Relaxed structures: MgScCu2Ga2

One point defect at a time was put into MgScCu2Ga2: Mg vacancy; Ga-on-Sc antisite; Mg-on-Cu antisite. The perfect cell has 36 atoms. Its lattice was held, and the atoms relaxed.

MgScCu2Ga2 (P-3m1), relaxed in PBEsol:
{"group": "P-3m1", "cell": {"a": 4.243, "c": 6.043}, "sites": [["Cu", "2d", "1/3", "2/3", 0.7601], ["Ga", "2d", "1/3", "2/3", 0.2364], ["Mg", "1b", 0, 0, 0.5], ["Sc", "1a", 0, 0, 0]]}

MgScCu2Ga2 (P-3m1), relaxed in r2SCAN+rVV10:
{"group": "P-3m1", "cell": {"a": 4.245, "c": 6.071}, "sites": [["Cu", "2d", "1/3", "2/3", 0.7578], ["Ga", "2d", "1/3", "2/3", 0.2396], ["Mg", "1b", 0, 0, 0.5], ["Sc", "1a", 0, 0, 0]]}

A neutral Mg vacancy in MgScCu2Ga2 (P-3m1), 36-atom cell, relaxed in r2SCAN:
{"group": "P-31m", "cell": {"a": 7.375, "c": 12.211}, "sites": [["Cu", "6k", 0, 0.3336, 0.1248], ["Cu", "6k", 0, 0.3388, 0.6256], ["Ga", "6k", 0, 0.3234, 0.388], ["Ga", "6k", 0, 0.3327, 0.8651], ["Mg", "1a", 0, 0, 0], ["Mg", "2c", "1/3", "2/3", 0], ["Mg", "2d", "1/3", "2/3", 0.5], ["Sc", "2e", 0, 0, 0.2571], ["Sc", "4h", "1/3", "2/3", 0.2532]]}

A neutral Mg vacancy in MgScCu2Ga2 (P-3m1), 36-atom cell, relaxed in PBEsol:
{"group": "P-31m", "cell": {"a": 7.349, "c": 12.086}, "sites": [["Cu", "6k", 0, 0.3335, 0.1272], ["Cu", "6k", 0, 0.3395, 0.6264], ["Ga", "6k", 0, 0.3226, 0.3868], ["Ga", "6k", 0, 0.3327, 0.8638], ["Mg", "1a", 0, 0, 0], ["Mg", "2c", "1/3", "2/3", 0], ["Mg", "2d", "1/3", "2/3", 0.5], ["Sc", "2e", 0, 0, 0.2573], ["Sc", "4h", "1/3", "2/3", 0.2533]]}

A neutral Mg vacancy in MgScCu2Ga2 (P-3m1), 36-atom cell, relaxed in r2SCAN+rVV10:
{"group": "P-31m", "cell": {"a": 7.353, "c": 12.141}, "sites": [["Cu", "6k", 0, 0.3336, 0.1216], ["Cu", "6k", 0, 0.3397, 0.6258], ["Ga", "6k", 0, 0.3217, 0.3915], ["Ga", "6k", 0, 0.3327, 0.8652], ["Mg", "1a", 0, 0, 0], ["Mg", "2c", "1/3", "2/3", 0], ["Mg", "2d", "1/3", "2/3", 0.5], ["Sc", "2e", 0, 0, 0.2577], ["Sc", "4h", "1/3", "2/3", 0.2532]]}

A neutral Ga-on-Sc antisite in MgScCu2Ga2 (P-3m1), 36-atom cell, relaxed in r2SCAN:
{"group": "P-31m", "cell": {"a": 7.375, "c": 12.211}, "sites": [["Cu", "6k", 0, 0.3206, 0.8925], ["Cu", "6k", 0, 0.3332, 0.3745], ["Ga", "1a", 0, 0, 0], ["Ga", "6k", 0, 0.3334, 0.6158], ["Ga", "6k", 0, 0.3421, 0.1232], ["Mg", "2e", 0, 0, 0.248], ["Mg", "4h", "1/3", "2/3", 0.2518], ["Sc", "1b", 0, 0, 0.5], ["Sc", "2c", "1/3", "2/3", 0], ["Sc", "2d", "1/3", "2/3", 0.5]]}

A neutral Ga-on-Sc antisite in MgScCu2Ga2 (P-3m1), 36-atom cell, relaxed in PBEsol:
{"group": "P-31m", "cell": {"a": 7.349, "c": 12.086}, "sites": [["Cu", "6k", 0, 0.3223, 0.89], ["Cu", "6k", 0, 0.3331, 0.3758], ["Ga", "1a", 0, 0, 0], ["Ga", "6k", 0, 0.3334, 0.6157], ["Ga", "6k", 0, 0.3413, 0.1214], ["Mg", "2e", 0, 0, 0.2483], ["Mg", "4h", "1/3", "2/3", 0.2516], ["Sc", "1b", 0, 0, 0.5], ["Sc", "2c", "1/3", "2/3", 0], ["Sc", "2d", "1/3", "2/3", 0.5]]}

A neutral Ga-on-Sc antisite in MgScCu2Ga2 (P-3m1), 36-atom cell, relaxed in r2SCAN+rVV10:
{"group": "P-31m", "cell": {"a": 7.353, "c": 12.141}, "sites": [["Cu", "6k", 0, 0.3205, 0.8926], ["Cu", "6k", 0, 0.3331, 0.3737], ["Ga", "1a", 0, 0, 0], ["Ga", "6k", 0, 0.3334, 0.6162], ["Ga", "6k", 0, 0.3422, 0.124], ["Mg", "2e", 0, 0, 0.2477], ["Mg", "4h", "1/3", "2/3", 0.2516], ["Sc", "1b", 0, 0, 0.5], ["Sc", "2c", "1/3", "2/3", 0], ["Sc", "2d", "1/3", "2/3", 0.5]]}

A neutral Mg-on-Cu antisite in MgScCu2Ga2 (P-3m1), 36-atom cell, relaxed in r2SCAN:
{"group": "P31m", "cell": {"a": 7.375, "c": 12.211}, "sites": [["Cu", "1a", 0, 0, 0.3799], ["Cu", "2b", "1/3", "2/3", 0.3826], ["Cu", "2b", "1/3", "2/3", 0.8842], ["Cu", "3c", 0, 0.3298, 0.6234], ["Cu", "3c", 0, 0.3333, 0.1192], ["Ga", "1a", 0, 0, 0.1328], ["Ga", "1a", 0, 0, 0.6083], ["Ga", "2b", "1/3", "2/3", 0.1212], ["Ga", "2b", "1/3", "2/3", 0.6118], ["Ga", "3c", 0, 0.3323, 0.3787], ["Ga", "3c", 0, 0.3421, 0.8908], ["Mg", "1a", 0, 0, 0.8416], ["Mg", "3c", 0, 0.6401, 0.7475], ["Mg", "3c", 0, 0.6627, 0.251], ["Sc", "3c", 0, 0.6648, 0.4989], ["Sc", "3c", 0, 0.6732, 0.0031]]}

A neutral Mg-on-Cu antisite in MgScCu2Ga2 (P-3m1), 36-atom cell, relaxed in PBEsol:
{"group": "P31m", "cell": {"a": 7.349, "c": 12.086}, "sites": [["Cu", "1a", 0, 0, 0.3794], ["Cu", "2b", "1/3", "2/3", 0.3826], ["Cu", "2b", "1/3", "2/3", 0.8852], ["Cu", "3c", 0, 0.3298, 0.6217], ["Cu", "3c", 0, 0.3334, 0.1195], ["Ga", "1a", 0, 0, 0.132], ["Ga", "1a", 0, 0, 0.6066], ["Ga", "2b", "1/3", "2/3", 0.1194], ["Ga", "2b", "1/3", "2/3", 0.6111], ["Ga", "3c", 0, 0.3321, 0.3803], ["Ga", "3c", 0, 0.3425, 0.8921], ["Mg", "1a", 0, 0, 0.8427], ["Mg", "3c", 0, 0.6399, 0.7476], ["Mg", "3c", 0, 0.6622, 0.2511], ["Sc", "3c", 0, 0.6647, 0.4989], ["Sc", "3c", 0, 0.6737, 0.0031]]}

A neutral Mg-on-Cu antisite in MgScCu2Ga2 (P-3m1), 36-atom cell, relaxed in r2SCAN+rVV10:
{"group": "P31m", "cell": {"a": 7.353, "c": 12.141}, "sites": [["Cu", "1a", 0, 0, 0.3793], ["Cu", "2b", "1/3", "2/3", 0.3822], ["Cu", "2b", "1/3", "2/3", 0.8836], ["Cu", "3c", 0, 0.3296, 0.6245], ["Cu", "3c", 0, 0.3333, 0.1196], ["Ga", "1a", 0, 0, 0.1336], ["Ga", "1a", 0, 0, 0.6077], ["Ga", "2b", "1/3", "2/3", 0.1218], ["Ga", "2b", "1/3", "2/3", 0.6122], ["Ga", "3c", 0, 0.3321, 0.378], ["Ga", "3c", 0, 0.342, 0.8903], ["Mg", "1a", 0, 0, 0.8411], ["Mg", "3c", 0, 0.6407, 0.7476], ["Mg", "3c", 0, 0.6625, 0.251], ["Sc", "3c", 0, 0.6645, 0.4989], ["Sc", "3c", 0, 0.6732, 0.0031]]}
